Monoclinic Na2ZnHfO4 from first principles

The starting structure is that of NaTlO2 (R-3m), with Tl replaced by equal parts of Zn and Hf in one ordered arrangement.

How was it computed?
The geometry is from PBEsol (420 eV cutoff) under symmetry constraints. Single-point runs followed with the hybrid PBE0. Values from the machine-learned potential SevenNet-l3i5+D3(BJ) follow a separate relaxation.

Computing times, on virtual CPUs of a shared Intel Xeon (Granite Rapids) server
Method | k-points | One run
PBEsol | 9×9×5 | 68 s on 1 CPU
r2SCAN | 9×9×5 | 1.9 min on 1 CPU
PBE0 | 5×5×3 | 3 min on 1 CPU
SevenNet-l3i5+D3(BJ) | n/a | under 1 s on 1 CPU
One run is the wall time to compute the 8-atom cell from scratch, at fixed geometry with those k-points, plus any analysis of its bands, orbitals and charges, which differs between methods.

Where are the atoms?
data_Na2ZnHfO4
_symmetry_space_group_name_H-M 'C2/m'
_symmetry_Int_Tables_number 12
_cell_length_a 10.915
_cell_length_b 3.138
_cell_length_c 5.444
_cell_angle_alpha 90
_cell_angle_beta 98.75
_cell_angle_gamma 90
loop_
_atom_site_label
_atom_site_fract_x
_atom_site_fract_y
_atom_site_fract_z
O1 0.1004 0 0.3595
O2 0.3919 0 0.1082
Na1 0.2459 0 0.7335
Zn1 0 0.5 0.5
Hf1 0 0 0

What does the calculation predict?
Property | Method and value
Band gap (eV) | PBEsol gives 2.86, PBE0 gives 5.40
Formation energy (eV/atom) | PBEsol gives −2.295, SevenNet-l3i5+D3(BJ) gives −2.375
Volume per atom (Å³) | PBEsol gives 11.52, SevenNet-l3i5+D3(BJ) gives 11.56
Bulk modulus (GPa) | PBEsol gives 108, SevenNet-l3i5+D3(BJ) gives 112
Harmonic-mean electron mass (m_e) | PBEsol gives 0.364
Shear modulus (GPa) | PBEsol gives 57, SevenNet-l3i5+D3(BJ) gives 56

In PBEsol the gap is indirect; the valence edge is mainly O p.

What is known of its stability?
At 0 K, PBEsol finds no imaginary vibration at the zone centre.